Relaxed structures: MoIr3Al2

Films of MoIr3Al2 with (110) faces were cut to different thicknesses. Each has the bulk's composition, and bare surfaces. The in-plane lattice was held at the bulk's, and all atoms relaxed.

MoIr3Al2 (P4/mmm), relaxed in r2SCAN+SOC:
{"group": "P4/mmm", "cell": {"a": 2.878, "c": 10.031}, "sites": [["Al", "2g", 0, 0, 0.3436], ["Ir", "1d", 0.5, 0.5, 0.5], ["Ir", "2h", 0.5, 0.5, 0.187], ["Mo", "1a", 0, 0, 0]]}

The (110) surface of MoIr3Al2 (P4/mmm), 4.1 Å film, relaxed in r2SCAN:
12
Lattice="10.0258 0 0 0 4.0709 0 0 0 15.0313" pbc="T T F"
Al 3.487 2.035 6.385
Al 6.538 2.035 6.385
Ir 5.013 0 6.492
Ir 1.923 0 6.606
Ir 8.103 0 6.606
Mo 0 2.035 6.723
Mo 0 0 8.308
Ir 1.923 2.035 8.425
Ir 8.103 2.035 8.425
Ir 5.013 2.035 8.54
Al 3.487 0 8.646
Al 6.538 0 8.646

The (110) surface of MoIr3Al2 (P4/mmm), 4.1 Å film, relaxed in PBEsol:
12
Lattice="10.0385 0 0 0 4.0532 0 0 0 15.0313" pbc="T T F"
Al 3.485 2.027 6.362
Al 6.553 2.027 6.362
Ir 5.019 0 6.508
Ir 1.913 0 6.615
Ir 8.125 0 6.615
Mo 0 2.027 6.721
Mo 0 0 8.31
Ir 1.913 2.027 8.416
Ir 8.125 2.027 8.416
Ir 5.019 2.027 8.523
Al 3.485 0 8.669
Al 6.553 0 8.669

The (110) surface of MoIr3Al2 (P4/mmm), 4.1 Å film, relaxed in r2SCAN+SOC:
12
Lattice="10.031 0 0 0 4.0696 0 0 0 15.0313" pbc="T T F"
Al 3.498 2.035 6.371
Al 6.533 2.035 6.371
Ir 5.015 0 6.492
Ir 1.939 0 6.611
Ir 8.092 0 6.611
Mo 0 2.035 6.729
Mo 0 0 8.302
Ir 1.939 2.035 8.42
Ir 8.092 2.035 8.42
Ir 5.015 2.035 8.54
Al 3.498 0 8.66
Al 6.533 0 8.66

The (110) surface of MoIr3Al2 (P4/mmm), 6.1 Å film, relaxed in r2SCAN:
18
Lattice="10.0258 0 0 0 4.0709 0 0 0 17.0627" pbc="T T F"
Al 3.446 2.035 6.295
Al 6.58 2.035 6.295
Ir 5.013 0 6.482
Ir 1.91 0 6.629
Ir 8.116 0 6.629
Mo 0 2.035 6.711
Mo 0 0 8.531
Al 3.512 0 8.531
Al 6.514 0 8.531
Ir 1.874 2.035 8.531
Ir 5.013 2.035 8.531
Ir 8.152 2.035 8.531
Ir 1.91 0 10.433
Ir 8.116 0 10.433
Mo 0 2.035 10.352
Ir 5.013 0 10.581
Al 3.446 2.035 10.767
Al 6.58 2.035 10.767

The (110) surface of MoIr3Al2 (P4/mmm), 6.1 Å film, relaxed in PBEsol:
18
Lattice="10.0385 0 0 0 4.0532 0 0 0 17.0627" pbc="T T F"
Al 3.45 2.027 6.281
Al 6.588 2.027 6.281
Ir 5.019 0 6.488
Ir 1.903 0 6.641
Ir 8.136 0 6.641
Mo 0 2.027 6.719
Mo 0 0 8.531
Al 3.516 0 8.531
Al 6.522 0 8.531
Ir 1.857 2.027 8.531
Ir 5.019 2.027 8.531
Ir 8.182 2.027 8.531
Mo 0 2.027 10.343
Ir 1.903 0 10.422
Ir 8.136 0 10.422
Ir 5.019 0 10.575
Al 3.45 2.027 10.781
Al 6.588 2.027 10.781

The (110) surface of MoIr3Al2 (P4/mmm), 6.1 Å film, relaxed in r2SCAN+SOC:
18
Lattice="10.031 0 0 0 4.0696 0 0 0 17.0627" pbc="T T F"
Al 3.45 2.035 6.292
Al 6.581 2.035 6.292
Ir 5.015 0 6.478
Ir 1.912 0 6.627
Ir 8.119 0 6.627
Mo 0 2.035 6.71
Mo 0 0 8.531
Al 3.516 0 8.531
Al 6.515 0 8.531
Ir 1.871 2.035 8.531
Ir 5.015 2.035 8.531
Ir 8.16 2.035 8.531
Ir 1.912 0 10.436
Ir 8.119 0 10.436
Mo 0 2.035 10.352
Ir 5.015 0 10.584
Al 3.45 2.035 10.77
Al 6.581 2.035 10.77

The (110) surface of MoIr3Al2 (P4/mmm), 8.1 Å film, relaxed in r2SCAN:
24
Lattice="10.0258 0 0 0 4.0709 0 0 0 19.094" pbc="T T F"
Al 3.404 2.035 6.284
Al 6.621 2.035 6.284
Ir 5.013 0 6.446
Ir 1.883 0 6.624
Ir 8.143 0 6.624
Mo 0 2.035 6.767
Mo 0 0 8.5
Al 3.502 0 8.471
Al 6.524 0 8.471
Ir 5.013 2.035 8.513
Ir 1.906 2.035 8.559
Ir 8.12 2.035 8.559
Ir 1.906 0 10.535
Ir 8.12 0 10.535
Ir 5.013 0 10.581
Mo 0 2.035 10.594
Al 3.502 2.035 10.623
Al 6.524 2.035 10.623
Mo 0 0 12.327
Ir 1.883 2.035 12.47
Ir 8.143 2.035 12.47
Ir 5.013 2.035 12.648
Al 3.404 0 12.81
Al 6.621 0 12.81

The (110) surface of MoIr3Al2 (P4/mmm), 8.1 Å film, relaxed in PBEsol:
24
Lattice="10.0385 0 0 0 4.0532 0 0 0 19.094" pbc="T T F"
Al 3.406 2.027 6.275
Al 6.632 2.027 6.275
Ir 5.019 0 6.458
Ir 1.865 0 6.641
Ir 8.174 0 6.641
Mo 0 2.027 6.777
Mo 0 0 8.522
Al 3.504 0 8.476
Al 6.535 0 8.476
Ir 5.019 2.027 8.513
Ir 1.887 2.027 8.564
Ir 8.151 2.027 8.564
Ir 1.887 0 10.53
Ir 8.151 0 10.53
Ir 5.019 0 10.581
Mo 0 2.027 10.572
Al 3.504 2.027 10.618
Al 6.535 2.027 10.618
Mo 0 0 12.317
Ir 1.865 2.027 12.453
Ir 8.174 2.027 12.453
Ir 5.019 2.027 12.636
Al 3.406 0 12.819
Al 6.632 0 12.819

The (110) surface of MoIr3Al2 (P4/mmm), 8.1 Å film, relaxed in r2SCAN+SOC:
24
Lattice="10.031 0 0 0 4.0696 0 0 0 19.094" pbc="T T F"
Al 3.415 2.035 6.282
Al 6.616 2.035 6.282
Ir 5.015 0 6.443
Ir 1.891 0 6.624
Ir 8.14 0 6.624
Mo 0 2.035 6.771
Mo 0 0 8.495
Al 3.505 0 8.476
Al 6.526 0 8.476
Ir 5.015 2.035 8.513
Ir 1.908 2.035 8.554
Ir 8.123 2.035 8.554
Ir 1.908 0 10.54
Ir 8.123 0 10.54
Ir 5.015 0 10.581
Mo 0 2.035 10.599
Al 3.505 2.035 10.618
Al 6.526 2.035 10.618
Mo 0 0 12.323
Ir 1.891 2.035 12.47
Ir 8.14 2.035 12.47
Ir 5.015 2.035 12.651
Al 3.415 0 12.812
Al 6.616 0 12.812

The (110) surface of MoIr3Al2 (P4/mmm), 10.2 Å film, relaxed in r2SCAN:
30
Lattice="10.0258 0 0 0 4.0709 0 0 0 21.1254" pbc="T T F"
Al 3.409 2.035 6.257
Al 6.617 2.035 6.257
Ir 5.013 0 6.448
Ir 1.896 0 6.635
Ir 8.13 0 6.635
Mo 0 2.035 6.746
Mo 0 0 8.514
Al 3.486 0 8.472
Al 6.54 0 8.472
Ir 5.013 2.035 8.499
Ir 1.877 2.035 8.561
Ir 8.149 2.035 8.561
Ir 1.899 0 10.563
Ir 5.013 0 10.563
Ir 8.127 0 10.563
Mo 0 2.035 10.563
Al 3.482 2.035 10.563
Al 6.544 2.035 10.563
Mo 0 0 12.612
Ir 1.877 2.035 12.564
Ir 5.013 2.035 12.626
Ir 8.149 2.035 12.564
Al 3.486 0 12.654
Al 6.54 0 12.654
Mo 0 2.035 14.379
Ir 1.896 0 14.491
Ir 8.13 0 14.491
Ir 5.013 0 14.678
Al 3.409 2.035 14.868
Al 6.617 2.035 14.868

The (110) surface of MoIr3Al2 (P4/mmm), 10.2 Å film, relaxed in PBEsol:
30
Lattice="10.0385 0 0 0 4.0532 0 0 0 21.1254" pbc="T T F"
Al 3.411 2.027 6.252
Al 6.628 2.027 6.252
Ir 5.019 0 6.462
Ir 1.878 0 6.655
Ir 8.16 0 6.655
Mo 0 2.027 6.766
Mo 0 0 8.537
Al 3.489 0 8.478
Al 6.55 0 8.478
Ir 5.019 2.027 8.503
Ir 1.859 2.027 8.57
Ir 8.179 2.027 8.57
Ir 1.884 0 10.563
Ir 5.019 0 10.563
Ir 8.154 0 10.563
Mo 0 2.027 10.563
Al 3.486 2.027 10.563
Al 6.553 2.027 10.563
Mo 0 0 12.588
Al 3.489 0 12.647
Al 6.55 0 12.647
Ir 1.859 2.027 12.555
Ir 5.019 2.027 12.623
Ir 8.179 2.027 12.555
Mo 0 2.027 14.36
Ir 1.878 0 14.47
Ir 8.16 0 14.47
Ir 5.019 0 14.664
Al 3.411 2.027 14.873
Al 6.628 2.027 14.873

The (110) surface of MoIr3Al2 (P4/mmm), 10.2 Å film, relaxed in r2SCAN+SOC:
30
Lattice="10.031 0 0 0 4.0696 0 0 0 21.1254" pbc="T T F"
Al 3.42 2.035 6.256
Al 6.611 2.035 6.256
Ir 5.015 0 6.447
Ir 1.899 0 6.633
Ir 8.132 0 6.633
Mo 0 2.035 6.748
Mo 0 0 8.512
Al 3.491 0 8.475
Al 6.54 0 8.475
Ir 5.015 2.035 8.5
Ir 1.879 2.035 8.559
Ir 8.152 2.035 8.559
Ir 1.898 0 10.563
Ir 5.015 0 10.563
Ir 8.133 0 10.563
Mo 0 2.035 10.563
Al 3.484 2.035 10.563
Al 6.547 2.035 10.563
Mo 0 0 12.613
Ir 1.879 2.035 12.566
Ir 5.015 2.035 12.626
Ir 8.152 2.035 12.566
Al 3.491 0 12.65
Al 6.54 0 12.65
Mo 0 2.035 14.377
Ir 1.899 0 14.492
Ir 8.132 0 14.492
Ir 5.015 0 14.679
Al 3.42 2.035 14.87
Al 6.611 2.035 14.87
